Tetragonal Ti3Mo5 from first principles

This crystal was derived from Ta3Mo5 (P-4m2) by replacing Ta by Ti.

Structure relaxed by r2SCAN in our DFT code. Also run on that structure: the hybrid HSE06 (our DFT code). Relaxed separately: PBEsol (our DFT code).

Computing times, on virtual CPUs of a shared AMD EPYC server
Method | k-points | One run
r2SCAN (our DFT code) | 8×8×6 | 50 s on 1 CPU
PBEsol (our DFT code) | 8×8×6 | 47 s on 1 CPU
MS0 (VASP) | 8×8×6 | not given
r2SCAN+SOC (our DFT code) | 8×8×6 | 80 s on 2 CPUs
HSE06 (our DFT code) | 7×7×5 | 67 s on 4 CPUs
HISS (our DFT code) | 7×7×5 | 96 s on 4 CPUs
One run is the wall time to compute the 8-atom cell from scratch, at fixed geometry with those k-points, plus any analysis of its bands, orbitals and charges, which differs between methods.

The resistivity is only the part that phonons cause in a perfect, ordered crystal, by the Boltzmann equation with harmonic phonons and no thermal expansion. In tests, half of 74 compounds measured 1.1 to 2 times r2SCAN's value, or 1.2 to 2.1 times PBEsol's, in part from their defects. A quarter measured more, carbides often several times as much, and a few about a third less than was computed. The mean over directions is the inverse of the mean conductivity, and is near a polycrystal's value. HSE06 tends to make a metal's bands too wide and its moments too large, so a GGA is often nearer to measurement. The density of states is a broadened average over interpolated bands, and can be 20% or more from the value at the Fermi level itself.

The crystal is tetragonal (P-4m2). Its primitive cell in extended XYZ format, in Å:
8
Lattice="4.4574 0 0 0 4.4574 0 0 0 6.324" pbc="T T T"
Mo 2.229 2.229 0
Mo 2.229 2.229 3.162
Mo 0 0 3.162
Mo 0 2.229 4.705
Mo 2.229 0 1.619
Ti 0 0 0
Ti 0 2.229 1.605
Ti 2.229 0 4.719

Formation energy (eV/atom): r2SCAN gives −0.089, PBEsol gives −0.108
Volume per atom (Å³): r2SCAN gives 15.71, PBEsol gives 15.32
Resistivity from phonons at 300 K (mean over directions), in μΩ cm: r2SCAN gives 22.13, PBEsol gives 18.91
Bulk modulus (GPa): PBEsol gives 210
Density of states at E_F (states/eV per atom): r2SCAN gives 1.14, HSE06 gives 0.95, PBEsol gives 1.16
Shear modulus (GPa): PBEsol gives 54

It has no band gap in r2SCAN, and the states at the Fermi level are mainly Ti d and Mo d. It has none in HSE06 or HISS either.

At 0 K, r2SCAN finds no imaginary vibration in a supercell of 144 atoms.